Relaxed structures: GeBi2Sb2Te7

In GeBi2Sb2Te7, every Te atom was replaced by S or Se. Each began in the structure of GeBi2Sb2Te7, and the atoms and the lattice relaxed within its symmetry.

GeBi2Sb2Te7 (P-3m1), relaxed in rev-vdW-DF2 (Quantum ESPRESSO):
{"group": "P-3m1", "cell": {"a": 4.345, "c": 23.945}, "sites": [["Bi", "2d", "1/3", "2/3", 0.6568], ["Ge", "1b", 0, 0, 0.5], ["Sb", "2d", "1/3", "2/3", 0.9179], ["Te", "1a", 0, 0, 0], ["Te", "2c", 0, 0, 0.2694], ["Te", "2d", "1/3", "2/3", 0.153], ["Te", "2d", "1/3", "2/3", 0.4307]]}

GeBi2Sb2S7 (P-3m1), relaxed in rev-vdW-DF2 (Quantum ESPRESSO):
{"group": "P-3m1", "cell": {"a": 3.951, "c": 21.606}, "sites": [["Bi", "2d", "1/3", "2/3", 0.6586], ["Ge", "1b", 0, 0, 0.5], ["S", "1a", 0, 0, 0], ["S", "2c", 0, 0, 0.272], ["S", "2d", "1/3", "2/3", 0.1495], ["S", "2d", "1/3", "2/3", 0.4304], ["Sb", "2d", "1/3", "2/3", 0.9167]]}

GeBi2Sb2Se7 (P-3m1), relaxed in rev-vdW-DF2 (Quantum ESPRESSO):
{"group": "P-3m1", "cell": {"a": 4.089, "c": 22.455}, "sites": [["Bi", "2d", "1/3", "2/3", 0.6582], ["Ge", "1b", 0, 0, 0.5], ["Sb", "2d", "1/3", "2/3", 0.9169], ["Se", "1a", 0, 0, 0], ["Se", "2c", 0, 0, 0.2703], ["Se", "2d", "1/3", "2/3", 0.1516], ["Se", "2d", "1/3", "2/3", 0.4302]]}
